Relaxed structures: W2Mo3

In W2Mo3, a fraction x of the W atoms was replaced by Nb. Every composition used one cell of 10 atoms with 4 of these sites, and the atoms and the lattice relaxed.

W2Mo3 (Fmmm), relaxed in r2SCAN (our DFT code):
{"group": "Fmmm", "cell": {"a": 4.462, "b": 4.468, "c": 15.803}, "sites": [["Mo", "4a", 0, 0, 0], ["Mo", "8i", 0, 0, 0.2001], ["W", "8i", 0, 0, 0.3998]]}

W2Mo3 (started in Fmmm), relaxed in PBEsol (our DFT code) (doubtful: it relaxed to a cell whose proportions differ from the given one's by over 8%):
{"group": "I4/mmm", "cell": {"a": 3.139, "c": 15.708}, "sites": [["Mo", "2a", 0, 0, 0], ["Mo", "4e", 0, 0, 0.2001], ["W", "4e", 0, 0, 0.3998]]}

W2Mo3 (Fmmm), relaxed in GAM (VASP):
{"group": "Fmmm", "cell": {"a": 4.468, "b": 4.471, "c": 15.806}, "sites": [["Mo", "4a", 0, 0, 0], ["Mo", "8i", 0, 0, 0.2002], ["W", "8i", 0, 0, 0.3999]]}

W2Mo3 (Fmmm), relaxed in HSE06 (our DFT code):
{"group": "Fmmm", "cell": {"a": 4.447, "b": 4.45, "c": 15.739}, "sites": [["Mo", "4a", 0, 0, 0], ["Mo", "8i", 0, 0, 0.2003], ["W", "8i", 0, 0, 0.3998]]}

NbW3Mo6 (Amm2), relaxed in PBEsol (our DFT code) (doubtful: it relaxed to a cell whose proportions differ from the given one's by over 8%):
{"group": "Amm2", "cell": {"a": 4.455, "b": 4.454, "c": 15.747}, "sites": [["Mo", "2a", 0, 0, 0.001], ["Mo", "2a", 0, 0, 0.2005], ["Mo", "2a", 0, 0, 0.7987], ["Mo", "2b", 0.5, 0, 0.2987], ["Mo", "2b", 0.5, 0, 0.501], ["Mo", "2b", 0.5, 0, 0.7003], ["Nb", "2a", 0, 0, 0.3999], ["W", "2a", 0, 0, 0.5999], ["W", "2b", 0.5, 0, 0.1001], ["W", "2b", 0.5, 0, 0.8999]]}

NbWMo3 (Cmcm), relaxed in PBEsol (our DFT code) (doubtful: it relaxed to a cell whose proportions differ from the given one's by over 8%):
{"group": "Cmcm", "cell": {"a": 4.473, "b": 15.785, "c": 4.467}, "sites": [["Mo", "4c", 0, 0.0485, 0.75], ["Mo", "4c", 0, 0.2501, 0.75], ["Mo", "4c", 0, 0.4516, 0.75], ["Nb", "4c", 0, 0.3498, 0.25], ["W", "4c", 0, 0.1504, 0.25]]}

NbWMo3 (Cmcm), relaxed in GAM (VASP):
{"group": "Cmcm", "cell": {"a": 4.508, "b": 15.935, "c": 4.506}, "sites": [["Mo", "4c", 0, 0.0484, 0.75], ["Mo", "4c", 0, 0.2501, 0.75], ["Mo", "4c", 0, 0.4515, 0.75], ["Nb", "4c", 0, 0.3497, 0.25], ["W", "4c", 0, 0.1503, 0.25]]}

NbWMo3 (Cmcm), relaxed in HSE06 (our DFT code):
{"group": "Cmcm", "cell": {"a": 4.48, "b": 15.852, "c": 4.477}, "sites": [["Mo", "4c", 0, 0.048, 0.75], ["Mo", "4c", 0, 0.2502, 0.75], ["Mo", "4c", 0, 0.4521, 0.75], ["Nb", "4c", 0, 0.3497, 0.25], ["W", "4c", 0, 0.1507, 0.25]]}

Nb3WMo6 (Amm2), relaxed in PBEsol (our DFT code) (doubtful: it relaxed to a cell whose proportions differ from the given one's by over 8%):
{"group": "Amm2", "cell": {"a": 4.482, "b": 4.479, "c": 15.879}, "sites": [["Mo", "2a", 0, 0, 0.0016], ["Mo", "2a", 0, 0, 0.2016], ["Mo", "2a", 0, 0, 0.797], ["Mo", "2b", 0.5, 0, 0.2968], ["Mo", "2b", 0.5, 0, 0.5014], ["Mo", "2b", 0.5, 0, 0.7018], ["Nb", "2a", 0, 0, 0.4004], ["Nb", "2b", 0.5, 0, 0.0997], ["Nb", "2b", 0.5, 0, 0.9004], ["W", "2a", 0, 0, 0.5993]]}

Nb2Mo3 (Fmmm), relaxed in r2SCAN (our DFT code):
{"group": "Fmmm", "cell": {"a": 4.521, "b": 4.524, "c": 16.103}, "sites": [["Mo", "4a", 0, 0, 0], ["Mo", "8i", 0, 0, 0.2032], ["Nb", "8i", 0, 0, 0.4005]]}

Nb2Mo3 (Fmmm), relaxed in PBEsol (our DFT code) (doubtful: it relaxed to a cell whose proportions differ from the given one's by over 8%):
{"group": "Fmmm", "cell": {"a": 4.487, "b": 4.492, "c": 15.978}, "sites": [["Mo", "4a", 0, 0, 0], ["Mo", "8i", 0, 0, 0.2029], ["Nb", "8i", 0, 0, 0.4004]]}
